Relaxed structures: Ga3N2P

Biaxial strain was applied to Ga3N2P in the (0001) plane. Positive strain is tensile. Indices refer to the conventional cell of the ordered crystal (P3m1). The atoms and the rest of the lattice relaxed, so that the only stress is the imposed one.

Ga3N2P (P3m1), -1.2% biaxial strain in the (0001) plane, relaxed in r2SCAN (VASP):
{"group": "P3m1", "cell": {"a": 3.359, "c": 16.971}, "sites": [["Ga", "1a", 0, 0, 0.4974], ["Ga", "1a", 0, 0, 0.999], ["Ga", "1b", "1/3", "2/3", 0.2988], ["Ga", "1b", "1/3", "2/3", 0.8491], ["Ga", "1c", "2/3", "1/3", 0.149], ["Ga", "1c", "2/3", "1/3", 0.6987], ["N", "1a", 0, 0, 0.8838], ["N", "1b", "1/3", "2/3", 0.1842], ["N", "1b", "1/3", "2/3", 0.7336], ["N", "1c", "2/3", "1/3", 0.0342], ["P", "1a", 0, 0, 0.3619], ["P", "1c", "2/3", "1/3", 0.5602]]}

Ga3N2P (P3m1), -1.2% biaxial strain in the (0001) plane, relaxed in PBEsol (Quantum ESPRESSO):
{"group": "P3m1", "cell": {"a": 3.344, "c": 17.007}, "sites": [["Ga", "1a", 0, 0, 0.497], ["Ga", "1a", 0, 0, 0.9989], ["Ga", "1b", "1/3", "2/3", 0.2974], ["Ga", "1b", "1/3", "2/3", 0.8496], ["Ga", "1c", "2/3", "1/3", 0.1484], ["Ga", "1c", "2/3", "1/3", 0.6998], ["N", "1a", 0, 0, 0.8838], ["N", "1b", "1/3", "2/3", 0.1837], ["N", "1b", "1/3", "2/3", 0.734], ["N", "1c", "2/3", "1/3", 0.0339], ["P", "1a", 0, 0, 0.3623], ["P", "1c", "2/3", "1/3", 0.5613]]}

Ga3N2P (P3m1), +1.2% biaxial strain in the (0001) plane, relaxed in r2SCAN (VASP):
{"group": "P3m1", "cell": {"a": 3.44, "c": 16.791}, "sites": [["Ga", "1a", 0, 0, 0.4986], ["Ga", "1a", 0, 0, 0.9994], ["Ga", "1b", "1/3", "2/3", 0.3002], ["Ga", "1b", "1/3", "2/3", 0.8494], ["Ga", "1c", "2/3", "1/3", 0.1497], ["Ga", "1c", "2/3", "1/3", 0.6989], ["N", "1a", 0, 0, 0.8832], ["N", "1b", "1/3", "2/3", 0.1842], ["N", "1b", "1/3", "2/3", 0.7328], ["N", "1c", "2/3", "1/3", 0.0338], ["P", "1a", 0, 0, 0.3611], ["P", "1c", "2/3", "1/3", 0.5588]]}

Ga3N2P (P3m1), +1.2% biaxial strain in the (0001) plane, relaxed in PBEsol (Quantum ESPRESSO):
{"group": "P3m1", "cell": {"a": 3.426, "c": 16.801}, "sites": [["Ga", "1a", 0, 0, 0.4983], ["Ga", "1a", 0, 0, 0.9994], ["Ga", "1b", "1/3", "2/3", 0.299], ["Ga", "1b", "1/3", "2/3", 0.8498], ["Ga", "1c", "2/3", "1/3", 0.1492], ["Ga", "1c", "2/3", "1/3", 0.6998], ["N", "1a", 0, 0, 0.8832], ["N", "1b", "1/3", "2/3", 0.1836], ["N", "1b", "1/3", "2/3", 0.7332], ["N", "1c", "2/3", "1/3", 0.0335], ["P", "1a", 0, 0, 0.3614], ["P", "1c", "2/3", "1/3", 0.5597]]}

Ga3N2P (P3m1), +2.4% biaxial strain in the (0001) plane, relaxed in r2SCAN (VASP):
{"group": "P3m1", "cell": {"a": 3.481, "c": 16.703}, "sites": [["Ga", "1a", 0, 0, 0.4993], ["Ga", "1a", 0, 0, 0.9996], ["Ga", "1b", "1/3", "2/3", 0.3008], ["Ga", "1b", "1/3", "2/3", 0.8495], ["Ga", "1c", "2/3", "1/3", 0.15], ["Ga", "1c", "2/3", "1/3", 0.6988], ["N", "1a", 0, 0, 0.8829], ["N", "1b", "1/3", "2/3", 0.1841], ["N", "1b", "1/3", "2/3", 0.7325], ["N", "1c", "2/3", "1/3", 0.0336], ["P", "1a", 0, 0, 0.3607], ["P", "1c", "2/3", "1/3", 0.5581]]}

Ga3N2P (P3m1), +2.4% biaxial strain in the (0001) plane, relaxed in PBEsol (Quantum ESPRESSO):
{"group": "P3m1", "cell": {"a": 3.466, "c": 16.713}, "sites": [["Ga", "1a", 0, 0, 0.499], ["Ga", "1a", 0, 0, 0.9996], ["Ga", "1b", "1/3", "2/3", 0.2998], ["Ga", "1b", "1/3", "2/3", 0.8498], ["Ga", "1c", "2/3", "1/3", 0.1497], ["Ga", "1c", "2/3", "1/3", 0.6996], ["N", "1a", 0, 0, 0.8829], ["N", "1b", "1/3", "2/3", 0.1836], ["N", "1b", "1/3", "2/3", 0.7328], ["N", "1c", "2/3", "1/3", 0.0334], ["P", "1a", 0, 0, 0.3609], ["P", "1c", "2/3", "1/3", 0.5589]]}

Ga3N2P (P3m1), +2.4% biaxial strain in the (0001) plane, other dimensions held, relaxed in r2SCAN (VASP):
{"group": "P3m1", "cell": {"a": 3.481, "c": 16.879}, "sites": [["Ga", "1a", 0, 0, 0.4989], ["Ga", "1a", 0, 0, 0.9994], ["Ga", "1b", "1/3", "2/3", 0.3005], ["Ga", "1b", "1/3", "2/3", 0.8493], ["Ga", "1c", "2/3", "1/3", 0.1497], ["Ga", "1c", "2/3", "1/3", 0.6987], ["N", "1a", 0, 0, 0.8833], ["N", "1b", "1/3", "2/3", 0.1845], ["N", "1b", "1/3", "2/3", 0.7329], ["N", "1c", "2/3", "1/3", 0.0339], ["P", "1a", 0, 0, 0.3607], ["P", "1c", "2/3", "1/3", 0.5582]]}

Ga3N2P (P3m1), +2.4% biaxial strain in the (0001) plane, other dimensions held, relaxed in PBEsol (Quantum ESPRESSO):
{"group": "P3m1", "cell": {"a": 3.466, "c": 16.896}, "sites": [["Ga", "1a", 0, 0, 0.4985], ["Ga", "1a", 0, 0, 0.9994], ["Ga", "1b", "1/3", "2/3", 0.2994], ["Ga", "1b", "1/3", "2/3", 0.8497], ["Ga", "1c", "2/3", "1/3", 0.1493], ["Ga", "1c", "2/3", "1/3", 0.6996], ["N", "1a", 0, 0, 0.8834], ["N", "1b", "1/3", "2/3", 0.184], ["N", "1b", "1/3", "2/3", 0.7332], ["N", "1c", "2/3", "1/3", 0.0338], ["P", "1a", 0, 0, 0.3609], ["P", "1c", "2/3", "1/3", 0.5589]]}
